Relaxed structures: LiAgCl2

One point defect at a time was put into LiAgCl2: Cl vacancy; Ag interstitial; Ar interstitial. The perfect cell has 32 atoms. Its lattice was held, and the atoms relaxed.

LiAgCl2 (P-4m2), relaxed in HSE06:
{"group": "P-4m2", "cell": {"a": 4.053, "c": 5.832}, "sites": [["Ag", "1c", 0.5, 0.5, 0.5], ["Cl", "2g", 0, 0.5, 0.2187], ["Li", "1a", 0, 0, 0]]}

LiAgCl2 (P-4m2), relaxed in r2SCAN:
{"group": "P-4m2", "cell": {"a": 3.989, "c": 5.88}, "sites": [["Ag", "1c", 0.5, 0.5, 0.5], ["Cl", "2g", 0, 0.5, 0.2192], ["Li", "1a", 0, 0, 0]]}

A neutral Cl vacancy in LiAgCl2 (P-4m2), 32-atom cell, spin-polarized, relaxed in HSE06:
{"group": "Fmm2", "cell": {"a": 16.211, "b": 16.211, "c": 11.663}, "sites": [["Ag", "8c", 0, 0.0868, 0.3569], ["Ag", "8c", 0, 0.1342, 0.8696], ["Ag", "16e", 0.2429, 0.1279, 0.379], ["Cl", "4a", 0, 0, 0.7446], ["Cl", "8b", 0.25, 0.25, 0.2341], ["Cl", "8c", 0, 0.2341, 0.2442], ["Cl", "8d", 0.2454, 0, 0.7396], ["Cl", "16e", 0.1201, 0.1252, 0.5184], ["Cl", "16e", 0.1254, 0.1246, 0.0144], ["Li", "8d", 0.1203, 0, 0.6267], ["Li", "8d", 0.1469, 0, 0.109], ["Li", "16e", 0.1222, 0.249, 0.1278]]}

A neutral Cl vacancy in LiAgCl2 (P-4m2), 32-atom cell, spin-polarized, relaxed in PBEsol:
{"group": "Fmm2", "cell": {"a": 16.09, "b": 16.09, "c": 11.214}, "sites": [["Ag", "8d", 0.0852, 0, 0.8961], ["Ag", "8d", 0.1348, 0, 0.3837], ["Ag", "16e", 0.1277, 0.246, 0.8692], ["Cl", "4a", 0, 0, 0.5039], ["Cl", "8b", 0.25, 0.25, 0.0141], ["Cl", "8c", 0, 0.246, 0.5076], ["Cl", "8d", 0.2324, 0, 0.0026], ["Cl", "16e", 0.1238, 0.1236, 0.2368], ["Cl", "16e", 0.1246, 0.1186, 0.7382], ["Li", "8c", 0, 0.1217, 0.6249], ["Li", "8c", 0, 0.1363, 0.1279], ["Li", "16e", 0.2494, 0.1219, 0.1232]]}

A neutral Cl vacancy in LiAgCl2 (P-4m2), 32-atom cell, spin-polarized, relaxed in r2SCAN:
{"group": "Fmm2", "cell": {"a": 15.956, "b": 15.956, "c": 11.761}, "sites": [["Ag", "8c", 0, 0.0857, 0.3528], ["Ag", "8c", 0, 0.1345, 0.8691], ["Ag", "16e", 0.2434, 0.1284, 0.38], ["Cl", "4a", 0, 0, 0.7445], ["Cl", "8b", 0.25, 0.25, 0.2337], ["Cl", "8c", 0, 0.233, 0.245], ["Cl", "8d", 0.2457, 0, 0.7406], ["Cl", "16e", 0.1179, 0.1252, 0.5155], ["Cl", "16e", 0.1247, 0.1241, 0.0146], ["Li", "8d", 0.1211, 0, 0.6259], ["Li", "8d", 0.1395, 0, 0.1185], ["Li", "16e", 0.122, 0.2492, 0.1267]]}

A neutral Ag interstitial in LiAgCl2 (P-4m2), 32-atom cell, spin-polarized, relaxed in HSE06:
33
Lattice="8.1055 0 5.8316 0 8.1055 5.8316 -8.1055 0 5.8316" pbc="T T T"
Ag 3.643 0.234 2.861
Ag 1.258 1.856 3.375
Cl -1.941 0.156 4.393
Cl 1.882 4.065 4.482
Cl -2.071 4.227 4.582
Cl 6.129 0.058 4.845
Cl 1.906 0.029 4.983
Li -4.045 0.13 5.496
Li -7.969 0.025 5.904
Li -0.052 4.225 5.872
Li -0.222 0.017 6.027
Li 4.073 0.045 6.097
Cl -4.041 2.079 6.964
Cl -0.104 2.155 7.095
Cl 4.031 2.189 7.141
Cl 0.205 6.148 7.229
Ag 2.525 5.825 8.572
Ag 1.929 2.244 8.691
Ag 6.097 2.294 8.714
Ag -2.034 1.809 8.767
Ag -1.896 6.1 8.758
Ag 5.483 6.226 8.787
Cl 1.96 0.137 10.23
Cl -1.955 3.975 10.241
Cl 1.993 4.164 10.449
Li -4.057 3.937 11.348
Li -0.077 4.208 11.679
Li 4.024 4.21 11.702
Cl -4.017 6.052 12.246
Cl 0.022 2.123 12.896
Cl -0.314 6.113 13.101
Cl 4.038 6.111 13.116
Ag 1.836 6.127 14.526

A neutral Ag interstitial in LiAgCl2 (P-4m2), 32-atom cell, spin-polarized, relaxed in PBEsol:
33
Lattice="8.0451 0 5.607 0 8.0451 5.607 -8.0451 0 5.607" pbc="T T T"
Ag 3.4 0.322 2.713
Ag 1.085 1.795 3.383
Cl -1.868 0.117 4.127
Cl 1.831 4.008 4.337
Cl 6.126 0.002 4.834
Li -3.997 0.143 5.175
Li -7.803 0.016 5.731
Li -0.123 4.222 5.673
Li -0.258 0.01 5.849
Li 4.046 0.067 5.985
Cl -3.994 2.069 6.597
Cl -0.173 2.137 6.876
Cl 4.079 2.21 6.99
Cl 0.268 6.1 7.049
Cl -4.054 6.044 7.104
Ag 2.655 5.76 8.143
Ag 1.904 2.333 8.299
Ag -2.125 1.453 8.389
Ag -1.863 5.941 8.437
Ag 5.422 6.485 8.407
Ag 6.234 2.326 8.456
Cl 1.94 0.169 9.73
Cl -1.95 3.773 9.719
Cl 5.97 4.341 9.908
Cl 1.976 4.226 9.994
Cl 1.893 8.035 10.472
Li -4.01 3.823 10.862
Li -0.13 4.208 11.163
Li 4.004 4.229 11.219
Cl -3.918 5.989 11.683
Cl 0.109 2.153 12.377
Cl -0.355 6.052 12.654
Ag 1.781 6.038 13.997

A neutral Ag interstitial in LiAgCl2 (P-4m2), 32-atom cell, spin-polarized, relaxed in r2SCAN:
33
Lattice="7.9782 0 5.8805 0 7.9782 5.8805 -7.9782 0 5.8805" pbc="T T T"
Ag 3.348 0.226 2.841
Ag 0.99 1.687 3.524
Cl -1.811 0.203 4.339
Cl 1.8 3.919 4.53
Cl 6.046 0.013 5.088
Li -3.965 0.191 5.407
Li -7.749 0.03 5.971
Li -0.094 4.174 5.951
Li 4.005 0.068 6.3
Cl -4.003 2.018 6.965
Cl -0.185 2.114 7.193
Cl 3.988 2.253 7.265
Cl 0.298 6.054 7.34
Cl -3.996 6.001 7.479
Ag 2.694 5.542 8.467
Ag 1.845 2.438 8.729
Ag -2.095 1.41 8.819
Ag 6.112 2.417 8.764
Ag 5.415 6.366 8.844
Ag -1.786 5.934 8.887
Cl 1.904 0.227 10.195
Cl -1.893 3.74 10.213
Cl 1.979 4.241 10.548
Cl 5.917 4.277 10.483
Cl 1.907 7.942 10.988
Li -3.97 3.831 11.344
Li -0.114 4.144 11.726
Li 3.972 4.178 11.858
Li -0.231 7.976 11.995
Cl -3.912 5.981 12.189
Cl 0.126 2.124 12.994
Cl -0.353 5.984 13.242
Ag 1.762 5.987 14.725

A neutral Ar interstitial in LiAgCl2 (P-4m2), 32-atom cell, relaxed in HSE06:
33
Lattice="8.1055 0 5.8316 0 8.1055 5.8316 -8.1055 0 5.8316" pbc="T T T"
Ag -1.675 1.732 2.762
Ag 1.724 2.315 3.14
Cl -0.52 4.031 3.67
Cl 1.999 0.133 4.543
Cl -2.1 0.026 4.594
Cl 6.016 0.004 4.578
Cl 2.47 4.132 4.895
Li -0.021 0.128 5.768
Li -4.132 0.006 5.936
Li 3.976 0.016 5.884
Li 0.324 4.097 5.86
Li 4.326 4.069 6.183
Cl -0.103 2.094 7.105
Cl -0.078 6.104 7.099
Cl -4.311 2.006 7.291
Cl 4.151 1.96 7.299
Ag 1.953 1.97 8.716
Ag -2.155 2.054 8.744
Ag -2.145 6.107 8.716
Ag 1.972 6.234 8.728
Ag -6.258 5.886 8.899
Cl 1.606 4.104 10.217
Cl -6.06 8.053 10.348
Cl -2.111 4.091 10.369
Ar 4.744 3.801 10.484
Li -0.208 4.111 11.638
Li 3.022 4.025 12.127
Cl 0.145 1.976 12.645
Cl 0.151 6.203 12.726
Cl 3.876 6.06 12.986
Cl -3.934 6.157 13.171
Ag -1.712 6.246 14.548
Li 0.006 8.035 17.378

A neutral Ar interstitial in LiAgCl2 (P-4m2), 32-atom cell, relaxed in PBEsol:
33
Lattice="8.0451 0 5.607 0 8.0451 5.607 -8.0451 0 5.607" pbc="T T T"
Ag -1.539 1.521 2.583
Ag 1.705 2.527 2.989
Cl -0.532 3.915 3.529
Cl 1.957 0.249 4.265
Cl -2.1 0.09 4.513
Cl 2.387 4.114 4.944
Li 3.906 0.017 5.617
Li 0.019 0.141 5.566
Li 0.211 4.042 5.777
Li 4.358 4.053 6.05
Cl -0.092 6.117 6.886
Cl -0.131 2.024 6.957
Cl 4.194 1.899 7.056
Cl -4.329 2.023 7.064
Ag 2.01 1.888 8.361
Ag 1.993 6.241 8.389
Ag -2.158 6.315 8.35
Ag -2.202 2.056 8.464
Ag -6.189 5.586 8.567
Cl 1.584 4.061 9.671
Cl -5.985 7.875 9.846
Cl -2.192 4.175 9.859
Ar 4.685 3.755 10.046
Cl 5.96 8.021 9.956
Li -0.254 4.073 11.052
Li -4.17 8.042 11.376
Li 2.903 4.02 11.651
Cl 0.152 1.963 12.049
Cl 0.247 6.095 12.187
Cl 3.829 6.031 12.501
Cl -3.825 6.138 12.781
Ag -1.532 6.172 13.993
Li 0.028 7.939 16.614

A neutral Ar interstitial in LiAgCl2 (P-4m2), 32-atom cell, relaxed in r2SCAN:
33
Lattice="7.9782 0 5.8805 0 7.9782 5.8805 -7.9782 0 5.8805" pbc="T T T"
Ag -1.468 1.468 2.757
Ag 1.759 2.483 3.164
Cl -0.474 3.905 3.726
Cl 1.944 0.217 4.522
Cl -2.086 0.092 4.754
Cl 2.396 4.06 5.22
Li 3.871 0.008 5.922
Li 0.014 0.116 5.86
Li 0.209 4.006 6.005
Li 4.342 4.01 6.349
Cl -0.151 2.015 7.247
Cl -0.13 6.067 7.163
Cl -4.302 2.011 7.347
Cl 4.186 1.862 7.402
Ag 1.977 1.874 8.744
Ag 1.938 6.207 8.752
Ag -2.145 6.268 8.781
Ag -2.195 2.048 8.868
Ag -6.088 5.533 9.013
Cl 1.52 4.04 10.149
Cl -2.187 4.144 10.375
Cl -5.95 7.823 10.359
Ar 4.639 3.683 10.49
Cl 5.889 7.976 10.484
Li -0.266 4.056 11.59
Li -4.137 7.963 11.914
Li 2.863 3.976 12.125
Cl 0.142 1.985 12.662
Cl 0.232 6.029 12.801
Cl 3.795 5.94 13.083
Cl -3.788 6.098 13.376
Ag -1.505 6.192 14.687
Li 0.014 7.915 17.453
